Relaxed structures: MgNiSb

In MgNiSb, one Mg atom in 8 was replaced by Ag, Cd or In. All runs used one cell of 24 atoms, in which the atoms and the lattice relaxed.

MgNiSb (F-43m), relaxed in r2SCAN (our DFT code):
{"group": "F-43m", "cell": {"a": 6.033}, "sites": [["Mg", "4a", 0, 0, 0], ["Ni", "4d", 0.25, 0.25, 0.75], ["Sb", "4b", 0, 0, 0.5]]}

MgNiSb (F-43m), relaxed in optPBE-vdW (VASP):
{"group": "F-43m", "cell": {"a": 6.112}, "sites": [["Mg", "4a", 0, 0, 0], ["Ni", "4d", 0.25, 0.25, 0.75], ["Sb", "4b", 0, 0, 0.5]]}

MgNiSb (F-43m), relaxed in optB88-vdW (VASP):
{"group": "F-43m", "cell": {"a": 6.084}, "sites": [["Mg", "4a", 0, 0, 0], ["Ni", "4d", 0.25, 0.25, 0.75], ["Sb", "4b", 0, 0, 0.5]]}

MgNiSb (F-43m), relaxed in HSE06 (our DFT code):
{"group": "F-43m", "cell": {"a": 6.022}, "sites": [["Mg", "4a", 0, 0, 0], ["Ni", "4d", 0.25, 0.25, 0.75], ["Sb", "4b", 0, 0, 0.5]]}

MgNiSb (F-43m), relaxed in HSEsol (our DFT code):
{"group": "F-43m", "cell": {"a": 5.97}, "sites": [["Mg", "4a", 0, 0, 0], ["Ni", "4d", 0.25, 0.25, 0.75], ["Sb", "4b", 0, 0, 0.5]]}

Ag substituting for Mg in MgNiSb (F-43m), 1 in 8, relaxed in r2SCAN (our DFT code):
{"group": "F-43m", "cell": {"a": 12.068}, "sites": [["Ag", "4a", 0, 0, 0], ["Mg", "4b", 0, 0, 0.5], ["Mg", "24g", 0.0007, 0.25, 0.75], ["Ni", "16e", 0.1251, 0.1251, 0.6251], ["Ni", "16e", 0.1257, 0.1257, 0.1257], ["Sb", "4c", 0.25, 0.25, 0.25], ["Sb", "4d", 0.25, 0.25, 0.75], ["Sb", "24f", 0, 0, 0.2509]]}

Ag substituting for Mg in MgNiSb (F-43m), 1 in 8, relaxed in PBEsol (our DFT code):
{"group": "F-43m", "cell": {"a": 12.014}, "sites": [["Ag", "4a", 0, 0, 0], ["Mg", "4b", 0, 0, 0.5], ["Mg", "24g", 0.0005, 0.25, 0.75], ["Ni", "16e", 0.1251, 0.1251, 0.6251], ["Ni", "16e", 0.1257, 0.1257, 0.1257], ["Sb", "4c", 0.25, 0.25, 0.25], ["Sb", "4d", 0.25, 0.25, 0.75], ["Sb", "24f", 0, 0, 0.25]]}

Ag substituting for Mg in MgNiSb (F-43m), 1 in 8, relaxed in optPBE-vdW (VASP):
{"group": "F-43m", "cell": {"a": 12.23}, "sites": [["Ag", "4a", 0, 0, 0], ["Mg", "4b", 0, 0, 0.5], ["Mg", "24g", 0.0008, 0.25, 0.75], ["Ni", "16e", 0.1251, 0.1251, 0.6251], ["Ni", "16e", 0.1263, 0.1263, 0.1263], ["Sb", "4c", 0.25, 0.25, 0.25], ["Sb", "4d", 0.25, 0.25, 0.75], ["Sb", "24f", 0, 0, 0.2505]]}

Ag substituting for Mg in MgNiSb (F-43m), 1 in 8, relaxed in HSE06 (our DFT code):
{"group": "F-43m", "cell": {"a": 12.045}, "sites": [["Ag", "4a", 0, 0, 0], ["Mg", "4b", 0, 0, 0.5], ["Mg", "24g", 0.001, 0.25, 0.75], ["Ni", "16e", 0.1252, 0.1252, 0.6252], ["Ni", "16e", 0.1266, 0.1266, 0.1266], ["Sb", "4c", 0.25, 0.25, 0.25], ["Sb", "4d", 0.25, 0.25, 0.75], ["Sb", "24f", 0, 0, 0.2501]]}

Ag substituting for Mg in MgNiSb (F-43m), 1 in 8, relaxed in HSEsol (our DFT code):
{"group": "F-43m", "cell": {"a": 11.935}, "sites": [["Ag", "4a", 0, 0, 0], ["Mg", "4b", 0, 0, 0.5], ["Mg", "24g", 0.0009, 0.25, 0.75], ["Ni", "16e", 0.1252, 0.1252, 0.6252], ["Ni", "16e", 0.1264, 0.1264, 0.1264], ["Sb", "4c", 0.25, 0.25, 0.25], ["Sb", "4d", 0.25, 0.25, 0.75], ["Sb", "24f", 0, 0, 0.2498]]}

Cd substituting for Mg in MgNiSb (F-43m), 1 in 8, relaxed in r2SCAN (our DFT code):
{"group": "F-43m", "cell": {"a": 12.097}, "sites": [["Cd", "4a", 0, 0, 0], ["Mg", "4b", 0, 0, 0.5], ["Mg", "24g", 0.0003, 0.25, 0.75], ["Ni", "16e", 0.1251, 0.1251, 0.6251], ["Ni", "16e", 0.1256, 0.1256, 0.1256], ["Sb", "4c", 0.25, 0.25, 0.25], ["Sb", "4d", 0.25, 0.25, 0.75], ["Sb", "24f", 0, 0, 0.2525]]}

Cd substituting for Mg in MgNiSb (F-43m), 1 in 8, relaxed in PBEsol (our DFT code):
{"group": "F-43m", "cell": {"a": 12.045}, "sites": [["Cd", "4a", 0, 0, 0], ["Mg", "4b", 0, 0, 0.5], ["Mg", "24g", 0.0002, 0.25, 0.75], ["Ni", "16e", 0.1252, 0.1252, 0.6252], ["Ni", "16e", 0.1255, 0.1255, 0.1255], ["Sb", "4c", 0.25, 0.25, 0.25], ["Sb", "4d", 0.25, 0.25, 0.75], ["Sb", "24f", 0, 0, 0.2521]]}

Cd substituting for Mg in MgNiSb (F-43m), 1 in 8, relaxed in optPBE-vdW (VASP):
{"group": "F-43m", "cell": {"a": 12.262}, "sites": [["Cd", "4a", 0, 0, 0], ["Mg", "4b", 0, 0, 0.5], ["Mg", "24g", 0.0004, 0.25, 0.75], ["Ni", "16e", 0.1252, 0.1252, 0.6252], ["Ni", "16e", 0.1261, 0.1261, 0.1261], ["Sb", "4c", 0.25, 0.25, 0.25], ["Sb", "4d", 0.25, 0.25, 0.75], ["Sb", "24f", 0, 0, 0.2526]]}

Cd substituting for Mg in MgNiSb (F-43m), 1 in 8, relaxed in HSE06 (our DFT code):
{"group": "F-43m", "cell": {"a": 12.075}, "sites": [["Cd", "4a", 0, 0, 0], ["Mg", "4b", 0, 0, 0.5], ["Mg", "24g", 0.0004, 0.25, 0.75], ["Ni", "16e", 0.1252, 0.1252, 0.6252], ["Ni", "16e", 0.126, 0.126, 0.126], ["Sb", "4c", 0.25, 0.25, 0.25], ["Sb", "4d", 0.25, 0.25, 0.75], ["Sb", "24f", 0, 0, 0.2521]]}

Cd substituting for Mg in MgNiSb (F-43m), 1 in 8, relaxed in HSEsol (our DFT code):
{"group": "F-43m", "cell": {"a": 11.965}, "sites": [["Cd", "4a", 0, 0, 0], ["Mg", "4b", 0, 0, 0.5], ["Mg", "24g", 0.0003, 0.25, 0.75], ["Ni", "16e", 0.1252, 0.1252, 0.6252], ["Ni", "16e", 0.1258, 0.1258, 0.1258], ["Sb", "4c", 0.25, 0.25, 0.25], ["Sb", "4d", 0.25, 0.25, 0.75], ["Sb", "24f", 0, 0, 0.2519]]}

In substituting for Mg in MgNiSb (F-43m), 1 in 8, relaxed in r2SCAN (our DFT code):
{"group": "F-43m", "cell": {"a": 12.109}, "sites": [["In", "4a", 0, 0, 0], ["Mg", "4b", 0, 0, 0.5], ["Mg", "24g", 0, 0.25, 0.25], ["Ni", "16e", 0.124, 0.124, 0.124], ["Ni", "16e", 0.1253, 0.1253, 0.6253], ["Sb", "4c", 0.25, 0.25, 0.25], ["Sb", "4d", 0.25, 0.25, 0.75], ["Sb", "24f", 0, 0, 0.2541]]}

In substituting for Mg in MgNiSb (F-43m), 1 in 8, relaxed in PBEsol (our DFT code):
{"group": "F-43m", "cell": {"a": 12.06}, "sites": [["In", "4a", 0, 0, 0], ["Mg", "4b", 0, 0, 0.5], ["Mg", "24g", 0.0001, 0.25, 0.25], ["Ni", "16e", 0.1241, 0.1241, 0.1241], ["Ni", "16e", 0.1254, 0.1254, 0.6254], ["Sb", "4c", 0.25, 0.25, 0.25], ["Sb", "4d", 0.25, 0.25, 0.75], ["Sb", "24f", 0, 0, 0.254]]}

In substituting for Mg in MgNiSb (F-43m), 1 in 8, relaxed in optPBE-vdW (VASP):
{"group": "F-43m", "cell": {"a": 12.274}, "sites": [["In", "4a", 0, 0, 0], ["Mg", "4b", 0, 0, 0.5], ["Mg", "24g", 0, 0.25, 0.25], ["Ni", "16e", 0.1245, 0.1245, 0.1245], ["Ni", "16e", 0.1254, 0.1254, 0.6254], ["Sb", "4c", 0.25, 0.25, 0.25], ["Sb", "4d", 0.25, 0.25, 0.75], ["Sb", "24f", 0, 0, 0.2545]]}

In substituting for Mg in MgNiSb (F-43m), 1 in 8, relaxed in optB88-vdW (VASP):
{"group": "F-43m", "cell": {"a": 12.218}, "sites": [["In", "4a", 0, 0, 0], ["Mg", "4b", 0, 0, 0.5], ["Mg", "24g", 0, 0.25, 0.25], ["Ni", "16e", 0.1245, 0.1245, 0.1245], ["Ni", "16e", 0.1254, 0.1254, 0.6254], ["Sb", "4c", 0.25, 0.25, 0.25], ["Sb", "4d", 0.25, 0.25, 0.75], ["Sb", "24f", 0, 0, 0.2545]]}

In substituting for Mg in MgNiSb (F-43m), 1 in 8, relaxed in HSE06 (our DFT code):
{"group": "F-43m", "cell": {"a": 12.085}, "sites": [["In", "4a", 0, 0, 0], ["Mg", "4b", 0, 0, 0.5], ["Mg", "24g", 0.0002, 0.25, 0.75], ["Ni", "16e", 0.1242, 0.1242, 0.1242], ["Ni", "16e", 0.1254, 0.1254, 0.6254], ["Sb", "4c", 0.25, 0.25, 0.25], ["Sb", "4d", 0.25, 0.25, 0.75], ["Sb", "24f", 0, 0, 0.2539]]}

In substituting for Mg in MgNiSb (F-43m), 1 in 8, relaxed in HSEsol (our DFT code):
{"group": "F-43m", "cell": {"a": 11.976}, "sites": [["In", "4a", 0, 0, 0], ["Mg", "4b", 0, 0, 0.5], ["Mg", "24g", 0.0002, 0.25, 0.75], ["Ni", "16e", 0.1241, 0.1241, 0.1241], ["Ni", "16e", 0.1254, 0.1254, 0.6254], ["Sb", "4c", 0.25, 0.25, 0.25], ["Sb", "4d", 0.25, 0.25, 0.75], ["Sb", "24f", 0, 0, 0.2538]]}
